Relaxed structures: GeBi2Te4

One point defect at a time was put into a sheet of strained GeBi2Te4: Ge vacancy; Bi-on-Te antisite (6-fold site); Te-on-Bi antisite. The perfect cell has 28 atoms. Its lattice was held, and the atoms relaxed.

A neutral Ge vacancy in a sheet of GeBi2Te4, under +1% of biaxial strain in its plane, 28-atom cell, relaxed in PBEsol:
27
Lattice="-8.6712 0 0 4.3356 -7.5095 0 0 0 24.1497" pbc="T T F"
Te 0 0 6.72
Te 0 -7.446 6.794
Te -2.113 -3.786 6.794
Te 2.113 -3.786 6.794
Bi -4.336 -5.001 8.423
Bi -6.499 -1.254 8.423
Bi -2.172 -1.254 8.423
Bi 0 -5.006 8.739
Te -4.336 -2.503 10.484
Te -2.204 -6.279 10.55
Te 2.204 -6.279 10.55
Te 0 -2.461 10.55
Ge -2.168 -3.755 12.075
Ge 2.168 -3.755 12.075
Ge -4.336 0 12.075
Te -4.336 -5.048 13.599
Te -6.54 -1.231 13.599
Te -2.132 -1.231 13.599
Te 0 -5.006 13.666
Bi -4.336 -2.503 15.411
Bi -2.164 -6.256 15.727
Bi 2.164 -6.256 15.727
Bi 0 -2.508 15.727
Te -6.449 -3.723 17.355
Te -2.223 -3.723 17.355
Te -4.336 -0.063 17.355
Te 0 0 17.429

A neutral Bi-on-Te antisite (6-fold site) in a sheet of GeBi2Te4, under +1% of biaxial strain in its plane, 28-atom cell, spin-polarized, relaxed in PBEsol:
28
Lattice="-8.6712 0 0 4.3356 -7.5095 0 0 0 24.1497" pbc="T T F"
Te 2.168 -3.755 6.642
Te -2.168 -3.752 6.677
Te -4.333 -0.001 6.677
Te -0.002 -0.001 6.677
Bi -4.354 -4.996 8.397
Bi 0.019 -4.996 8.397
Bi -6.503 -1.273 8.397
Bi -2.168 -1.252 8.386
Te -2.168 -6.258 10.405
Te 2.168 -6.25 10.458
Te -4.343 -2.507 10.458
Te 0.007 -2.507 10.458
Ge 2.168 -3.755 12.047
Ge -4.298 -7.488 12.109
Ge -0.037 -7.488 12.109
Ge -2.168 -3.798 12.109
Bi -2.168 -1.252 13.598
Te -4.327 -5.011 13.698
Te -0.008 -5.011 13.698
Te -6.503 -1.242 13.698
Bi -2.168 -6.258 15.747
Bi 2.168 -6.318 15.772
Bi -4.284 -2.473 15.772
Bi -0.052 -2.473 15.772
Te 2.168 -3.755 17.437
Te -4.326 -7.504 17.501
Te -0.009 -7.504 17.501
Te -2.168 -3.766 17.501

A neutral Te-on-Bi antisite in a sheet of GeBi2Te4, under +1% of biaxial strain in its plane, 28-atom cell, spin-polarized, relaxed in PBEsol:
28
Lattice="-8.6712 0 0 4.3356 -7.5095 0 0 0 24.1497" pbc="T T F"
Te -4.336 -7.501 6.681
Te -6.496 -3.759 6.681
Te -2.175 -3.759 6.681
Te -4.336 0 6.678
Bi -4.336 -5.006 8.434
Bi 0 -5.004 8.384
Bi -6.506 -1.253 8.384
Bi -2.165 -1.253 8.384
Te -2.157 -6.264 10.472
Te 2.157 -6.264 10.472
Te -4.336 -2.49 10.472
Te 0 -2.503 10.453
Ge -4.336 -7.498 12.035
Ge -6.493 -3.761 12.035
Ge -2.178 -3.761 12.035
Ge -4.336 0 12.176
Te -4.336 -5.006 13.674
Te 0 -4.964 13.732
Te -6.54 -1.273 13.732
Te -2.131 -1.273 13.732
Bi -2.15 -6.268 15.677
Bi 2.15 -6.268 15.677
Bi -4.336 -2.482 15.677
Te 0 -2.503 15.938
Te -4.336 0 17.441
Te -4.336 -7.426 17.452
Te -6.431 -3.796 17.452
Te -2.24 -3.796 17.452
